Relaxed structures: MnFe2

Biaxial strain was applied to MnFe2 in the (001) plane. Positive strain is tensile. Indices refer to the conventional cell of the ordered crystal (C2/m). On the cubic axes of the simpler crystal in which Mn and Fe aren't told apart, (001) is of the type {210}. The atoms and the rest of the lattice relaxed, so that the only stress is the imposed one.

MnFe2 (C2/m), -0.75% biaxial strain in the (001) plane, spin-polarized, relaxed in PBEsol (VASP):
{"group": "C2/m", "cell": {"a": 7.657, "b": 3.416, "c": 2.457, "beta": 107.0}, "sites": [["Fe", "4i", 0.1686, 0.5, 0.6634], ["Mn", "2a", 0, 0, 0]]}

MnFe2 (C2/m), +0.75% biaxial strain in the (001) plane, spin-polarized, relaxed in PBEsol (VASP):
{"group": "C2/m", "cell": {"a": 7.773, "b": 3.467, "c": 2.443, "beta": 107.6}, "sites": [["Fe", "4i", 0.1688, 0.5, 0.6632], ["Mn", "2a", 0, 0, 0]]}

MnFe2 (C2/m), +1.5% biaxial strain in the (001) plane, spin-polarized, relaxed in PBEsol (VASP):
{"group": "C2/m", "cell": {"a": 7.831, "b": 3.493, "c": 2.436, "beta": 107.84}, "sites": [["Fe", "4i", 0.1689, 0.5, 0.6627], ["Mn", "2a", 0, 0, 0]]}

MnFe2 (C2/m), +1.5% biaxial strain in the (001) plane, other dimensions held, spin-polarized, relaxed in PBEsol (VASP):
{"group": "C2/m", "cell": {"a": 7.831, "b": 3.493, "c": 2.453, "beta": 107.53}, "sites": [["Fe", "4i", 0.169, 0.5, 0.663], ["Mn", "2a", 0, 0, 0]]}
